Relaxed structures: Pb4S3Se

In Pb4S3Se, a fraction x of the Pb atoms was replaced by Sn. Every composition used one cell of 8 atoms with 4 of these sites, and the atoms and the lattice relaxed.

Pb4S3Se (C2/m), relaxed in PBEsol (our DFT code):
{"group": "C2/m", "cell": {"a": 13.961, "b": 4.209, "c": 7.289, "beta": 100.0}, "sites": [["Pb", "4i", 0.1255, 0, 0.3815], ["Pb", "4i", 0.1294, 0.5, 0.8702], ["S", "2d", 0, 0.5, 0.5], ["S", "4i", 0.2464, 0.5, 0.2493], ["Se", "2a", 0, 0, 0]]}

Pb4S3Se (C2/m), relaxed in AM05 (VASP):
{"group": "C2/m", "cell": {"a": 13.984, "b": 4.216, "c": 7.302, "beta": 100.01}, "sites": [["Pb", "4i", 0.1255, 0, 0.3814], ["Pb", "4i", 0.1293, 0.5, 0.8703], ["S", "2d", 0, 0.5, 0.5], ["S", "4i", 0.2466, 0.5, 0.2494], ["Se", "2a", 0, 0, 0]]}

Pb4S3Se (C2/m), relaxed in HSE06 (our DFT code):
{"group": "C2/m", "cell": {"a": 14.117, "b": 4.255, "c": 7.372, "beta": 100.01}, "sites": [["Pb", "4i", 0.1253, 0, 0.3809], ["Pb", "4i", 0.1293, 0.5, 0.8708], ["S", "2d", 0, 0.5, 0.5], ["S", "4i", 0.2469, 0.5, 0.2494], ["Se", "2a", 0, 0, 0]]}

SnPb3S3Se (Cm), relaxed in AM05 (VASP):
{"group": "Cm", "cell": {"a": 13.887, "b": 4.186, "c": 7.253, "beta": 100.05}, "sites": [["Pb", "2a", 0.1295, 0.5, 0.8664], ["Pb", "2a", 0.369, 0, 0.1278], ["Pb", "2a", 0.3772, 0.5, 0.6164], ["S", "2a", 0.003, 0.5, 0.4983], ["S", "2a", 0.2423, 0.5, 0.2572], ["S", "2a", 0.2522, 0, 0.7472], ["Se", "2a", 0.0002, 0, 0.0081], ["Sn", "2a", 0.1266, 0, 0.3787]]}

SnPb3S3Se (Cm), relaxed in r2SCAN (our DFT code):
{"group": "Cm", "cell": {"a": 14.039, "b": 4.229, "c": 7.386, "beta": 100.21}, "sites": [["Pb", "2a", 0.1295, 0.5, 0.857], ["Pb", "2a", 0.3696, 0, 0.122], ["Pb", "2a", 0.377, 0.5, 0.6112], ["S", "2a", 0.0013, 0.5, 0.5053], ["S", "2a", 0.2416, 0.5, 0.263], ["S", "2a", 0.2533, 0, 0.7579], ["Se", "2a", 0.0011, 0, 0.0147], ["Sn", "2a", 0.1265, 0, 0.3691]]}

Sn2Pb2S3Se (Cm), relaxed in PBEsol (our DFT code):
{"group": "Cm", "cell": {"a": 13.765, "b": 4.15, "c": 7.193, "beta": 99.96}, "sites": [["Pb", "2a", 0.1269, 0.5, 0.8668], ["Pb", "2a", 0.3763, 0.5, 0.6149], ["S", "2a", 0.0039, 0.5, 0.4927], ["S", "2a", 0.2462, 0.5, 0.2518], ["S", "2a", 0.2557, 0, 0.757], ["Se", "2a", 0.4977, 0.5, 0.0133], ["Sn", "2a", 0.1264, 0, 0.3777], ["Sn", "2a", 0.367, 0, 0.1258]]}

Sn2Pb2S3Se (Cm), relaxed in AM05 (VASP):
{"group": "Cm", "cell": {"a": 13.791, "b": 4.157, "c": 7.205, "beta": 99.92}, "sites": [["Pb", "2a", 0.1268, 0.5, 0.8667], ["Pb", "2a", 0.3761, 0.5, 0.6146], ["S", "2a", 0.0042, 0.5, 0.4934], ["S", "2a", 0.2465, 0.5, 0.252], ["S", "2a", 0.2559, 0, 0.7577], ["Se", "2a", 0.4979, 0.5, 0.0134], ["Sn", "2a", 0.1259, 0, 0.377], ["Sn", "2a", 0.3667, 0, 0.1251]]}

Sn2Pb2S3Se (Cm), relaxed in r2SCAN (our DFT code):
{"group": "Cm", "cell": {"a": 13.967, "b": 4.203, "c": 7.351, "beta": 99.46}, "sites": [["Pb", "2a", 0.1263, 0.5, 0.8589], ["Pb", "2a", 0.3749, 0.5, 0.6039], ["S", "2a", 0.0057, 0.5, 0.5071], ["S", "2a", 0.2458, 0.5, 0.2572], ["S", "2a", 0.261, 0, 0.7748], ["Se", "2a", 0.0001, 0, 0.0193], ["Sn", "2a", 0.1221, 0, 0.3639], ["Sn", "2a", 0.3641, 0, 0.1149]]}

Sn2Pb2S3Se (Cm), relaxed in HSE06 (our DFT code):
{"group": "Cm", "cell": {"a": 13.962, "b": 4.196, "c": 7.459, "beta": 100.67}, "sites": [["Pb", "2a", 0.1294, 0.5, 0.8562], ["Pb", "2a", 0.3784, 0.5, 0.6013], ["S", "2a", 0.0015, 0.5, 0.5124], ["S", "2a", 0.2406, 0.5, 0.2609], ["S", "2a", 0.2577, 0, 0.7773], ["Se", "2a", 0.4969, 0.5, 0.02], ["Sn", "2a", 0.127, 0, 0.3607], ["Sn", "2a", 0.3685, 0, 0.1112]]}

Sn3PbS3Se (Cm), relaxed in AM05 (VASP):
{"group": "Cm", "cell": {"a": 13.703, "b": 4.127, "c": 7.152, "beta": 99.9}, "sites": [["Pb", "2a", 0.3742, 0.5, 0.6155], ["S", "2a", 0.0064, 0.5, 0.5009], ["S", "2a", 0.2462, 0.5, 0.245], ["S", "2a", 0.2524, 0, 0.7611], ["Se", "2a", 0.0011, 0, 0.0077], ["Sn", "2a", 0.1258, 0, 0.3777], ["Sn", "2a", 0.1265, 0.5, 0.8678], ["Sn", "2a", 0.3674, 0, 0.1243]]}

Sn3PbS3Se (Cm), relaxed in r2SCAN (our DFT code):
{"group": "Cm", "cell": {"a": 14.353, "b": 4.157, "c": 7.172, "beta": 98.9}, "sites": [["Pb", "2a", 0.3672, 0.5, 0.6156], ["S", "2a", 0.0162, 0.5, 0.5097], ["S", "2a", 0.2546, 0.5, 0.2442], ["S", "2a", 0.2628, 0, 0.7642], ["Se", "2a", 0.0089, 0, 0.0059], ["Sn", "2a", 0.1159, 0, 0.3756], ["Sn", "2a", 0.1186, 0.5, 0.8673], ["Sn", "2a", 0.3559, 0, 0.1174]]}

Sn3PbS3Se (Cm), relaxed in HSE06 (our DFT code):
{"group": "Cm", "cell": {"a": 14.424, "b": 4.158, "c": 7.178, "beta": 98.92}, "sites": [["Pb", "2a", 0.3667, 0.5, 0.6159], ["S", "2a", 0.0165, 0.5, 0.5103], ["S", "2a", 0.2554, 0.5, 0.2448], ["S", "2a", 0.2638, 0, 0.7642], ["Se", "2a", 0.0096, 0, 0.0055], ["Sn", "2a", 0.1148, 0, 0.3752], ["Sn", "2a", 0.1182, 0.5, 0.8669], ["Sn", "2a", 0.355, 0, 0.1171]]}

Sn4S3Se (C2/m), unstable to distortion according to a learned potential, relaxed in PBEsol (our DFT code):
{"group": "C2/m", "cell": {"a": 13.577, "b": 4.097, "c": 7.09, "beta": 99.95}, "sites": [["S", "2d", 0, 0.5, 0.5], ["S", "4i", 0.2459, 0.5, 0.2491], ["Se", "2a", 0, 0, 0], ["Sn", "4i", 0.1255, 0, 0.3816], ["Sn", "4i", 0.1297, 0.5, 0.8702]]}

Sn4S3Se (C2/m), unstable to distortion according to a learned potential, relaxed in AM05 (VASP):
{"group": "C2/m", "cell": {"a": 13.593, "b": 4.102, "c": 7.099, "beta": 99.96}, "sites": [["S", "2d", 0, 0.5, 0.5], ["S", "4i", 0.2461, 0.5, 0.2492], ["Se", "2a", 0, 0, 0], ["Sn", "4i", 0.1255, 0, 0.3816], ["Sn", "4i", 0.1297, 0.5, 0.8703]]}

Sn4S3Se (C2/m), unstable to distortion according to a learned potential, relaxed in HSE06 (our DFT code):
{"group": "C2/m", "cell": {"a": 13.732, "b": 4.141, "c": 7.167, "beta": 99.97}, "sites": [["S", "2d", 0, 0.5, 0.5], ["S", "4i", 0.2459, 0.5, 0.248], ["Se", "2a", 0, 0, 0], ["Sn", "4i", 0.125, 0, 0.3809], ["Sn", "4i", 0.13, 0.5, 0.8713]]}
